Orthorhombic Y2Mn3FeGe4 from first principles

This crystal was built from YMn2Ge2 (I4/mmm) by replacing 25% of the Mn by Fe in an ordered pattern.

How was it computed?
Structure relaxed by PBEsol in the program Quantum ESPRESSO. Also run on that structure: r2SCAN (VASP) and v2-sregTM (VASP). Relaxed separately: the machine-learned potential SevenNet-0.

Computing times, on virtual CPUs of a shared AMD EPYC server
Method | k-points | One run
PBEsol (Quantum ESPRESSO) | 7×6×7 | 5.5 min on 16 CPUs
r2SCAN (VASP) | 7×6×7 | not given
v2-sregTM (VASP) | 7×6×7 | not given
SevenNet-0 | n/a | under 1 s on 1 CPU
PBEsol+DMFT (w2dynamics) | 6×8×8 | not given
One run is the wall time to compute the 10-atom cell from scratch, at fixed geometry with those k-points, plus any analysis of its bands, orbitals and charges, which differs between methods. DMFT's k-points and times are for primitive cells, which can have fewer atoms, and one run covers its bands and all the iterations of its loop.

The formation energy's elemental references include antiferromagnetic fcc Mn. v2-sregTM is a simplified and regularised form of Tao and Mo's meta-GGA. The density of states is a broadened average over interpolated bands, and can be 20% or more from the value at the Fermi level itself. Bulk Y2Mn3FeGe4 was computed with parallel spins. At its relaxed geometry under PBEsol, one antiparallel start ends about 50 meV per magnetic atom higher, and no other order was tried.

Where are the atoms?
Orthorhombic, C222 (No. 21), with a = 5.468 Å, b = 10.682 Å, c = 5.467 Å
Fe 2d (0, 0, 1/2)
Mn 2b (0, 1/2, 0), 2c (0, 1/2, 1/2), 2a (0, 0, 0)
Ge 8l (0.250, 0.1308, 0.251)
Y 4k (1/4, 3/4, 0.249)

What does the calculation predict?
Formation energy (eV/atom): PBEsol gives −0.533, SevenNet-0 gives −0.510
Spin moment per atom (μB): PBEsol gives 0.74, r2SCAN gives 0.93, v2-sregTM gives 0.75
Volume per atom (Å³): PBEsol gives 15.96, SevenNet-0 gives 16.84
Bulk modulus (GPa): SevenNet-0 gives 97
Density of states within 0.4 eV of E_F (states/eV per atom): PBEsol gives 0.62, r2SCAN gives 0.57, v2-sregTM gives 0.48

It has no band gap in PBEsol. Dynamical mean-field theory (PBEsol+DMFT in w2dynamics; U = 6.6 eV and J = 0.82 eV on Fe d; U = 6 eV and J = 0.76 eV on Mn d) describes the paramagnet at 600 K. Such results depend on U and J. The paramagnet is a bad metal, in which d electrons of Mn scatter too strongly to form quasiparticles, so it has no mass enhancement. It has unscreened d moments of up to 2.4 μB.

What is known of its stability?
At 0 K, SevenNet-0 finds no imaginary vibration in a supercell of 80 atoms. Its PBEsol energy of mixing from YMn2Ge2 and YFe2Ge2 in the I4/mmm structure is −4 meV/atom.